Relaxed structures: Sn2SSe3

Biaxial strain was applied to Sn2SSe3 in the (0001) plane. Positive strain is tensile. The atoms and the rest of the lattice relaxed, so that the only stress is the imposed one.

Sn2SSe3 (P-3m1), -3% biaxial strain in the (0001) plane, relaxed in PBE+D3(BJ) (VASP):
{"group": "P-3m1", "cell": {"a": 3.684, "c": 24.492}, "sites": [["S", "2d", "1/3", "2/3", 0.3117], ["Se", "2d", "1/3", "2/3", 0.0602], ["Se", "2d", "1/3", "2/3", 0.5609], ["Se", "2d", "1/3", "2/3", 0.8056], ["Sn", "2c", 0, 0, 0.1273], ["Sn", "2c", 0, 0, 0.3721]]}

Sn2SSe3 (P-3m1), -1.5% biaxial strain in the (0001) plane, relaxed in PBE+D3(BJ) (VASP):
{"group": "P-3m1", "cell": {"a": 3.741, "c": 24.171}, "sites": [["S", "2d", "1/3", "2/3", 0.3116], ["Se", "2d", "1/3", "2/3", 0.0601], ["Se", "2d", "1/3", "2/3", 0.5608], ["Se", "2d", "1/3", "2/3", 0.8054], ["Sn", "2c", 0, 0, 0.1274], ["Sn", "2c", 0, 0, 0.3721]]}

Sn2SSe3 (P-3m1), +1.5% biaxial strain in the (0001) plane, relaxed in PBE+D3(BJ) (VASP):
{"group": "P-3m1", "cell": {"a": 3.855, "c": 23.406}, "sites": [["S", "2d", "1/3", "2/3", 0.311], ["Se", "2d", "1/3", "2/3", 0.0597], ["Se", "2d", "1/3", "2/3", 0.5605], ["Se", "2d", "1/3", "2/3", 0.8046], ["Sn", "2c", 0, 0, 0.1277], ["Sn", "2c", 0, 0, 0.3719]]}

Sn2SSe3 (P-3m1), +3% biaxial strain in the (0001) plane, relaxed in PBE+D3(BJ) (VASP):
{"group": "P-3m1", "cell": {"a": 3.912, "c": 22.936}, "sites": [["S", "2d", "1/3", "2/3", 0.3103], ["Se", "2d", "1/3", "2/3", 0.0594], ["Se", "2d", "1/3", "2/3", 0.5604], ["Se", "2d", "1/3", "2/3", 0.8038], ["Sn", "2c", 0, 0, 0.128], ["Sn", "2c", 0, 0, 0.3716]]}

Sn2SSe3 (P-3m1), +3% biaxial strain in the (0001) plane, other dimensions held, relaxed in PBE+D3(BJ) (VASP):
{"group": "P-3m1", "cell": {"a": 3.912, "c": 23.818}, "sites": [["S", "2d", "1/3", "2/3", 0.3126], ["Se", "2d", "1/3", "2/3", 0.0613], ["Se", "2d", "1/3", "2/3", 0.5624], ["Se", "2d", "1/3", "2/3", 0.8064], ["Sn", "2c", 0, 0, 0.1275], ["Sn", "2c", 0, 0, 0.3719]]}
